Relaxed structures: Zr2O3Se

In Zr2O3Se, every Se atom was replaced by S or Te. Each began in the structure of Zr2O3Se, and the atoms and the lattice relaxed within its symmetry.

Zr2O3S (Pmm2), held on the lattice of Zr2O3Se, relaxed in PBE (VASP):
{"group": "Pmm2", "cell": {"a": 3.988, "b": 7.263, "c": 7.588}, "sites": [["O", "1d", 0.5, 0.5, 0.1986], ["O", "1d", 0.5, 0.5, 0.5593], ["O", "2g", 0, 0.2768, 0.9496], ["O", "2g", 0, 0.2919, 0.346], ["S", "1c", 0.5, 0, 0.1484], ["S", "1c", 0.5, 0, 0.6531], ["Zr", "1a", 0, 0, 0.9234], ["Zr", "1b", 0, 0.5, 0.1], ["Zr", "2h", 0.5, 0.2778, 0.413]]}
